Crystal record: LaSbAs (P-6m2)

LaSbAs was built from BaSbAs (P3m1) by replacing Ba by La.

The geometry is from r2SCAN (our DFT code, 500 eV cutoff) under symmetry constraints. Values from PBEsol (our DFT code) follow a separate relaxation.

Computing times, on virtual CPUs of a shared AMD EPYC server
Method | k-points | One run
r2SCAN (our DFT code) | 9×9×8 | 30 s on 1 CPU
r2SCAN (VASP) | 9×9×8 | not given
PBEsol (our DFT code) | 9×9×8 | 27 s on 1 CPU
TASK (VASP) | 9×9×8 | not given
r2SCAN+D3(BJ) (our DFT code) | 9×9×8 | 26 s on 1 CPU
HSE06 (our DFT code) | 7×7×7 | 53 s on 2 CPUs
HSEsol (our DFT code) | 7×7×7 | 58 s on 2 CPUs
One run is the wall time to compute the 3-atom cell from scratch, at fixed geometry with those k-points, plus any analysis of its bands, orbitals and charges, which differs between methods.

A machine-learned potential finds that this structure, once disturbed, distorts and gains at least 181 meV per atom. The plasma energy is the unscreened one, from the bands' slopes on the Fermi surface, which was sampled on a fine grid of its own, and not on the k-mesh. It is not the plasmon's energy, which is shifted by transitions between bands. Among metals that have been measured, Drude fits to optical data mostly come within 10% of such values for simple and noble metals. They are up to about 40% lower for transition metals and their compounds, and lower still for strongly correlated ones. The mean over directions is a root mean square, and can be far from the value in any one direction: here the values in the basal plane and along c differ by a factor of up to 1.6. The product ρλ of resistivity and mean free path follows from the Fermi surface alone, which was sampled on a fine grid of its own, and not on the k-mesh. It assumes one mean free path λ for all electrons, and gives neither ρ nor λ by itself. The smaller it is, the less resistivity a thin film's or wire's surfaces add. As a guide to real films it is rough: among metals that have been measured, fits to resistivity against thickness match it for some, and are larger for most, at times tenfold. The mean over directions is a harmonic one, and can be far from the value in any one direction: here the values in the basal plane and along c differ by a factor of up to 2.1.

The crystal is hexagonal (P-6m2). Its primitive cell in JSON:
{"lattice_angstrom": [[4.8124, 0.0, 0.0], [-2.4062, 4.1677, 0.0], [0.0, 0.0, 4.1441]], "species": ["As", "Sb", "La"], "fractional": [[0.6667, 0.3333, 0.5074], [0.3333, 0.6667, 0.5074], [0.0, 0.0, 0.0074]]}

Property | r2SCAN | PBEsol
Formation energy (eV/atom) | −0.827 | −0.746
Volume per atom (Å³) | 27.71 | 26.55
Drude plasma energy (mean over directions), in eV | 5.89 | 5.85
Resistivity times mean free path, ρλ (mean over directions), in 10⁻¹⁶ Ω m² | 11.9 | 11.3

It has no band gap in r2SCAN, and the states at the Fermi level are mainly La d, Sb p and As p. It has none in HSE06 or HSEsol either.

At 0 K, local-orbital optB88-vdW in the program SIESTA finds no imaginary vibration at the zone centre, though the machine-learned potential SevenNet-l3i5 finds it unstable against strain.